V3Te4 (R-3)

V3Te4 was built from Mo3Te4 (R-3) by replacing Mo by V.

Method
The geometry is from PBEsol (420 eV cutoff) under symmetry constraints. Values from the machine-learned potential PET-OMat-S and r2SCAN follow a separate relaxation.

Computing times, on virtual CPUs of a shared Intel Xeon server
Method | k-points | One run
PBEsol | 5×5×5 | 68 s on 1 CPU
r2SCAN | 5×5×5 | 74 s on 1 CPU
HISS | 5×5×5 | 2.1 min on 12 CPUs
PET-OMat-S | n/a | 1 s on 1 CPU
One run is the wall time to compute the 14-atom cell from scratch, at fixed geometry with those k-points, plus any analysis of its bands, orbitals and charges, which differs between methods.

A machine-learned potential finds that this structure, once disturbed, distorts and gains at least 14 meV per atom. The density of states is a broadened average over interpolated bands, and can be 20% or more from the value at the Fermi level itself.

Properties
Formation energy (eV/atom): PBEsol gives −0.329, PET-OMat-S gives −0.323, r2SCAN gives −0.378
Volume per atom (Å³): PBEsol gives 23.05, PET-OMat-S gives 24.92, r2SCAN gives 24.46
Density of states within 0.4 eV of E_F (states/eV per atom): PBEsol gives 0.95, r2SCAN gives 0.85
Highest phonon at Γ (cm⁻¹): PBEsol gives 293, PET-OMat-S gives 262, r2SCAN gives 278

It has no band gap in PBEsol, and the states at the Fermi level are mainly V d.

Experiment
A sample of this composition has been made, with a cell that fits C2/m (Ohtani et al., 1989).

Stability
At 0 K, PBEsol finds it unstable against strain.

Structure
The crystal is trigonal (R-3). Its primitive cell in POSCAR format:
V3Te4
1.0
4.9288 2.8457 3.8341
-4.9288 2.8457 3.8341
0 -5.6913 3.8341
V Te
6 8
Direct
0.4105 0.5368 0.2334
0.5895 0.4632 0.7666
0.2334 0.4105 0.5368
0.7666 0.5895 0.4632
0.5368 0.2334 0.4105
0.4632 0.7666 0.5895
0.2051 0.2051 0.2051
0.7949 0.7949 0.7949
0.2555 0.6057 0.8807
0.7445 0.3943 0.1193
0.8807 0.2555 0.6057
0.1193 0.7445 0.3943
0.6057 0.8807 0.2555
0.3943 0.1193 0.7445